Relaxed structures: FeSn4

Biaxial strain was applied to FeSn4 in the (001) plane. Positive strain is tensile. The atoms and the rest of the lattice relaxed, so that the only stress is the imposed one.

FeSn4 (P4/mcc), relaxed in N12 (VASP):
{"group": "P4/mcc", "cell": {"a": 6.141, "c": 5.801}, "sites": [["Fe", "2a", 0, 0, 0.25], ["Sn", "8m", 0.1794, 0.3165, 0]]}

FeSn4 (P4/mcc), +0.5% biaxial strain in the (001) plane, relaxed in PBEsol (our DFT code):
{"group": "P4/mcc", "cell": {"a": 6.143, "c": 5.859}, "sites": [["Fe", "2a", 0, 0, 0.25], ["Sn", "8m", 0.184, 0.3138, 0]]}

FeSn4 (P4/mcc), +0.5% biaxial strain in the (001) plane, relaxed in N12 (VASP):
{"group": "P4/mcc", "cell": {"a": 6.167, "c": 5.779}, "sites": [["Fe", "2a", 0, 0, 0.25], ["Sn", "8m", 0.1776, 0.3168, 0]]}

FeSn4 (P4/mcc), +1% biaxial strain in the (001) plane, relaxed in PBEsol (our DFT code):
{"group": "P4/mcc", "cell": {"a": 6.174, "c": 5.831}, "sites": [["Fe", "2a", 0, 0, 0.25], ["Sn", "8m", 0.1814, 0.3144, 0]]}

FeSn4 (P4/mcc), +1% biaxial strain in the (001) plane, relaxed in N12 (VASP):
{"group": "P4/mcc", "cell": {"a": 6.198, "c": 5.755}, "sites": [["Fe", "2a", 0, 0, 0.25], ["Sn", "8m", 0.1753, 0.317, 0]]}

FeSn4 (P4/mcc), +1.5% biaxial strain in the (001) plane, relaxed in PBEsol (our DFT code):
{"group": "P4/mcc", "cell": {"a": 6.204, "c": 5.802}, "sites": [["Fe", "2a", 0, 0, 0.25], ["Sn", "8m", 0.1789, 0.3149, 0]]}

FeSn4 (P4/mcc), +1.5% biaxial strain in the (001) plane, relaxed in N12 (VASP):
{"group": "P4/mcc", "cell": {"a": 6.229, "c": 5.735}, "sites": [["Fe", "2a", 0, 0, 0.25], ["Sn", "8m", 0.1731, 0.3171, 0]]}

FeSn4 (P4/mcc), +1.5% biaxial strain in the (001) plane, other dimensions held, relaxed in PBEsol (our DFT code):
{"group": "P4/mcc", "cell": {"a": 6.204, "c": 5.882}, "sites": [["Fe", "2a", 0, 0, 0.25], ["Sn", "8m", 0.1805, 0.3132, 0]]}

FeSn4 (P4/mcc), +1.5% biaxial strain in the (001) plane, other dimensions held, relaxed in N12 (VASP):
{"group": "P4/mcc", "cell": {"a": 6.229, "c": 5.801}, "sites": [["Fe", "2a", 0, 0, 0.25], ["Sn", "8m", 0.1739, 0.316, 0]]}
